Relaxed structures: Ag5Al7

One point defect at a time was put into Ag5Al7: Ag-on-Al antisite (next to 2 Ag and 10 Al); Ag vacancy (next to 6 Ag and 6 Al). The perfect cell has 24 atoms. Its lattice was held, and the atoms relaxed.

Ag5Al7 (P2/m), relaxed in r2SCAN:
{"group": "P2/m", "cell": {"a": 5.836, "b": 3.927, "c": 9.058, "beta": 108.79}, "sites": [["Ag", "1a", 0, 0, 0], ["Ag", "1f", 0, 0.5, 0.5], ["Ag", "1h", 0.5, 0.5, 0.5], ["Ag", "2m", 0.1631, 0, 0.3257], ["Al", "1d", 0.5, 0, 0], ["Al", "2m", 0.3292, 0, 0.6602], ["Al", "2n", 0.173, 0.5, 0.8313], ["Al", "2n", 0.3417, 0.5, 0.1681]]}

Ag5Al7 (P2/m), relaxed in PBEsol:
{"group": "P2/m", "cell": {"a": 5.81, "b": 3.924, "c": 9.013, "beta": 108.8}, "sites": [["Ag", "1a", 0, 0, 0], ["Ag", "1f", 0, 0.5, 0.5], ["Ag", "1h", 0.5, 0.5, 0.5], ["Ag", "2m", 0.163, 0, 0.3252], ["Al", "1d", 0.5, 0, 0], ["Al", "2m", 0.3269, 0, 0.6554], ["Al", "2n", 0.1709, 0.5, 0.8301], ["Al", "2n", 0.3409, 0.5, 0.1695]]}

A neutral Ag-on-Al antisite (next to 2 Ag and 10 Al) in Ag5Al7 (P2/m), 24-atom cell, relaxed in r2SCAN:
{"group": "C2/m", "cell": {"a": 11.672, "b": 7.855, "c": 9.058, "beta": 108.79}, "sites": [["Ag", "2a", 0, 0, 0], ["Ag", "4f", 0.25, 0.25, 0.5], ["Ag", "4h", 0, 0.2501, 0.5], ["Ag", "4i", 0.1679, 0.5, 0.6723], ["Ag", "4i", 0.1686, 0, 0.6743], ["Ag", "4i", 0.2441, 0.5, 0.9988], ["Al", "2b", 0, 0.5, 0], ["Al", "4i", 0.0842, 0.5, 0.3352], ["Al", "4i", 0.0856, 0, 0.3421], ["Al", "8j", 0.08, 0.2491, 0.832], ["Al", "8j", 0.1642, 0.2493, 0.1678]]}

A neutral Ag-on-Al antisite (next to 2 Ag and 10 Al) in Ag5Al7 (P2/m), 24-atom cell, relaxed in PBEsol:
{"group": "C2/m", "cell": {"a": 11.62, "b": 7.848, "c": 9.013, "beta": 108.8}, "sites": [["Ag", "2a", 0, 0, 0], ["Ag", "4f", 0.25, 0.25, 0.5], ["Ag", "4h", 0, 0.2499, 0.5], ["Ag", "4i", 0.1675, 0.5, 0.6724], ["Ag", "4i", 0.169, 0, 0.6748], ["Ag", "4i", 0.2439, 0.5, 0.9988], ["Al", "2b", 0, 0.5, 0], ["Al", "4i", 0.0855, 0.5, 0.3398], ["Al", "4i", 0.0869, 0, 0.3468], ["Al", "8j", 0.0805, 0.2481, 0.8312], ["Al", "8j", 0.1651, 0.2482, 0.1686]]}

A neutral Ag vacancy (next to 6 Ag and 6 Al) in Ag5Al7 (P2/m), 24-atom cell, relaxed in r2SCAN:
{"group": "C2/m", "cell": {"a": 11.672, "b": 7.855, "c": 9.058, "beta": 108.79}, "sites": [["Ag", "2d", 0, 0.5, 0.5], ["Ag", "4e", 0.25, 0.25, 0], ["Ag", "4i", 0.2486, 0, 0.4925], ["Ag", "8j", 0.1601, 0.2374, 0.6684], ["Al", "4g", 0, 0.253, 0], ["Al", "4i", 0.0807, 0, 0.8354], ["Al", "4i", 0.082, 0.5, 0.8325], ["Al", "4i", 0.1627, 0, 0.1706], ["Al", "4i", 0.1641, 0.5, 0.1753], ["Al", "8j", 0.0839, 0.246, 0.3423]]}

A neutral Ag vacancy (next to 6 Ag and 6 Al) in Ag5Al7 (P2/m), 24-atom cell, relaxed in PBEsol:
{"group": "C2/m", "cell": {"a": 11.62, "b": 7.848, "c": 9.013, "beta": 108.8}, "sites": [["Ag", "2d", 0, 0.5, 0.5], ["Ag", "4e", 0.25, 0.25, 0], ["Ag", "4i", 0.2492, 0, 0.4945], ["Ag", "8j", 0.1622, 0.2399, 0.6703], ["Al", "4g", 0, 0.2527, 0], ["Al", "4i", 0.0817, 0, 0.8325], ["Al", "4i", 0.0825, 0.5, 0.8314], ["Al", "4i", 0.1637, 0, 0.1716], ["Al", "4i", 0.1648, 0.5, 0.1772], ["Al", "8j", 0.084, 0.2437, 0.3487]]}
